Relaxed structures: Pt3Ag

A uniaxial stress strained Pt3Ag along [110]. Positive strain is tensile. The atoms and the rest of the lattice relaxed, so that the only stress is the imposed one.

Pt3Ag (Pm-3m), relaxed in vdW-DF3-opt2 (Quantum ESPRESSO):
{"group": "Pm-3m", "cell": {"a": 3.97}, "sites": [["Ag", "1a", 0, 0, 0], ["Pt", "3c", 0, 0.5, 0.5]]}

Pt3Ag (Pm-3m), -1% uniaxial strain along [110], relaxed in r2SCAN (VASP):
{"group": "Cmmm", "cell": {"a": 5.562, "b": 5.622, "c": 3.998}, "sites": [["Ag", "2a", 0, 0, 0], ["Pt", "2b", 0, 0.5, 0], ["Pt", "4f", 0.25, 0.25, 0.5]]}

Pt3Ag (Pm-3m), -1% uniaxial strain along [110], relaxed in PBEsol (GPAW):
{"group": "Cmmm", "cell": {"a": 5.518, "b": 5.575, "c": 3.969}, "sites": [["Ag", "2a", 0, 0, 0], ["Pt", "2b", 0, 0.5, 0], ["Pt", "4f", 0.25, 0.25, 0.5]]}

Pt3Ag (Pm-3m), -0.5% uniaxial strain along [110], relaxed in r2SCAN (VASP):
{"group": "Cmmm", "cell": {"a": 5.59, "b": 5.621, "c": 3.985}, "sites": [["Ag", "2a", 0, 0, 0], ["Pt", "2b", 0, 0.5, 0], ["Pt", "4f", 0.25, 0.25, 0.5]]}

Pt3Ag (Pm-3m), -0.5% uniaxial strain along [110], relaxed in PBEsol (GPAW):
{"group": "Cmmm", "cell": {"a": 5.545, "b": 5.574, "c": 3.955}, "sites": [["Ag", "2a", 0, 0, 0], ["Pt", "2b", 0, 0.5, 0], ["Pt", "4f", 0.25, 0.25, 0.5]]}

Pt3Ag (Pm-3m), +0.5% uniaxial strain along [110], relaxed in r2SCAN (VASP):
{"group": "Cmmm", "cell": {"a": 5.615, "b": 5.646, "c": 3.96}, "sites": [["Ag", "2a", 0, 0, 0], ["Pt", "2b", 0, 0.5, 0], ["Pt", "4f", 0.25, 0.25, 0.5]]}

Pt3Ag (Pm-3m), +0.5% uniaxial strain along [110], relaxed in PBEsol (GPAW):
{"group": "Cmmm", "cell": {"a": 5.573, "b": 5.601, "c": 3.927}, "sites": [["Ag", "2a", 0, 0, 0], ["Pt", "2b", 0, 0.5, 0], ["Pt", "4f", 0.25, 0.25, 0.5]]}

Pt3Ag (Pm-3m), +1% uniaxial strain along [110], relaxed in r2SCAN (VASP):
{"group": "Cmmm", "cell": {"a": 5.612, "b": 5.674, "c": 3.947}, "sites": [["Ag", "2a", 0, 0, 0], ["Pt", "2b", 0, 0.5, 0], ["Pt", "4f", 0.25, 0.25, 0.5]]}

Pt3Ag (Pm-3m), +1% uniaxial strain along [110], relaxed in PBEsol (GPAW):
{"group": "Cmmm", "cell": {"a": 5.571, "b": 5.629, "c": 3.913}, "sites": [["Ag", "2a", 0, 0, 0], ["Pt", "2b", 0, 0.5, 0], ["Pt", "4f", 0.25, 0.25, 0.5]]}

Pt3Ag (Pm-3m), +1% uniaxial strain along [110], relaxed in vdW-DF3-opt2 (Quantum ESPRESSO):
{"group": "Cmmm", "cell": {"a": 5.61, "b": 5.671, "c": 3.944}, "sites": [["Ag", "2a", 0, 0, 0], ["Pt", "2b", 0, 0.5, 0], ["Pt", "4f", 0.25, 0.25, 0.5]]}

Pt3Ag (Pm-3m), +1% uniaxial strain along [110], other dimensions held, relaxed in r2SCAN (VASP):
{"group": "Cmmm", "cell": {"a": 5.618, "b": 5.674, "c": 3.972}, "sites": [["Ag", "2a", 0, 0, 0], ["Pt", "2b", 0, 0.5, 0], ["Pt", "4f", 0.25, 0.25, 0.5]]}

Pt3Ag (Pm-3m), +1% uniaxial strain along [110], other dimensions held, relaxed in PBEsol (GPAW):
{"group": "Cmmm", "cell": {"a": 5.573, "b": 5.629, "c": 3.941}, "sites": [["Ag", "2a", 0, 0, 0], ["Pt", "2b", 0, 0.5, 0], ["Pt", "4f", 0.25, 0.25, 0.5]]}
